Relaxed structures: CdSnAs2

Films of CdSnAs2 with (11-20) faces were cut to different thicknesses. Each has the bulk's composition, and bare surfaces. Indices refer to the conventional cell of the ordered crystal (R-3m). On the cubic axes of the simpler crystal in which Cd and Sn aren't told apart, (11-20) is of the type {110}. The in-plane lattice was held at the bulk's, and all atoms relaxed.

CdSnAs2 (R-3m), relaxed in LDA (CP2K):
{"group": "R-3m", "cell": {"a": 3.946, "c": 19.414}, "sites": [["As", "6c", 0, 0, 0.2502], ["Cd", "3b", 0, 0, 0.5], ["Sn", "3a", 0, 0, 0]]}

The (11-20) surface of CdSnAs2 (R-3m), 4.0 Å film, relaxed in PBEsol (VASP):
8
Lattice="6.9256 0.0314 0 -2.3055 6.4789 0 0 0 14.9916" pbc="T T F"
As 0.447 1.701 5.793
As 4.173 4.809 5.793
Cd 2.31 3.255 6.361
Sn -1.153 3.239 7.218
Sn 0 0 7.773
Cd 3.463 0.016 8.63
As 5.326 1.57 9.199
As -0.706 4.941 9.199

The (11-20) surface of CdSnAs2 (R-3m), 4.0 Å film, relaxed in LDA (CP2K):
8
Lattice="6.863 0.0248 0 -2.2906 6.437 0 0 0 14.9916" pbc="T T F"
As 0.437 1.691 5.822
As 4.135 4.771 5.822
Cd 2.286 3.231 6.411
Sn -1.145 3.218 7.221
Sn 0 0 7.771
Cd 3.431 0.012 8.58
As 5.281 1.552 9.169
As -0.708 4.909 9.169

The (11-20) surface of CdSnAs2 (R-3m), 6.0 Å film, relaxed in PBEsol (VASP):
12
Lattice="6.9256 0.0314 0 -2.3055 6.4789 0 0 0 16.9832" pbc="T T F"
Sn -1.153 3.239 6.441
Cd 3.463 0.016 6.703
As 1.299 1.605 6.687
As 3.321 4.905 6.687
Sn 0 0 8.492
As 4.82 1.75 8.492
Cd 2.31 3.255 8.492
As -0.2 4.76 8.492
Cd 3.463 0.016 10.28
As 1.299 1.605 10.297
As 3.321 4.905 10.297
Sn -1.153 3.239 10.542

The (11-20) surface of CdSnAs2 (R-3m), 6.0 Å film, relaxed in LDA (CP2K):
12
Lattice="6.863 0.0248 0 -2.2906 6.437 0 0 0 16.9832" pbc="T T F"
Sn -1.145 3.218 6.466
Cd 3.431 0.012 6.703
As 1.282 1.588 6.706
As 3.29 4.874 6.706
Sn 0 0 8.492
As 4.783 1.732 8.492
Cd 2.286 3.231 8.492
As -0.21 4.729 8.492
Cd 3.431 0.012 10.28
As 1.282 1.588 10.278
As 3.29 4.874 10.278
Sn -1.145 3.218 10.518

The (11-20) surface of CdSnAs2 (R-3m), 8.0 Å film, relaxed in PBEsol (VASP):
16
Lattice="6.9256 0.0314 0 -2.3055 6.4789 0 0 0 18.9748" pbc="T T F"
As 1.187 1.566 6.464
As 3.433 4.945 6.464
Sn -1.153 3.239 6.648
Cd 3.463 0.016 6.676
Sn 0 0 8.298
Cd 2.31 3.255 8.291
As 4.655 1.662 8.523
As -0.034 4.848 8.523
As 1.118 1.609 10.452
As 3.502 4.901 10.452
Cd 3.463 0.016 10.684
Sn -1.153 3.239 10.676
Sn 0 0 12.327
Cd 2.31 3.255 12.299
As 4.586 1.705 12.511
As 0.034 4.805 12.511

The (11-20) surface of CdSnAs2 (R-3m), 8.0 Å film, relaxed in LDA (CP2K):
16
Lattice="6.863 0.0248 0 -2.2906 6.437 0 0 0 18.9748" pbc="T T F"
As 1.181 1.558 6.504
As 3.391 4.904 6.504
Cd 3.431 0.012 6.676
Sn -1.145 3.218 6.663
Sn 0 0 8.302
Cd 2.286 3.231 8.325
As 4.618 1.644 8.515
As -0.046 4.818 8.515
As 1.099 1.599 10.459
As 3.473 4.863 10.459
Cd 3.431 0.012 10.65
Sn -1.145 3.218 10.673
Sn 0 0 12.312
Cd 2.286 3.231 12.299
As 4.536 1.686 12.471
As 0.036 4.776 12.471
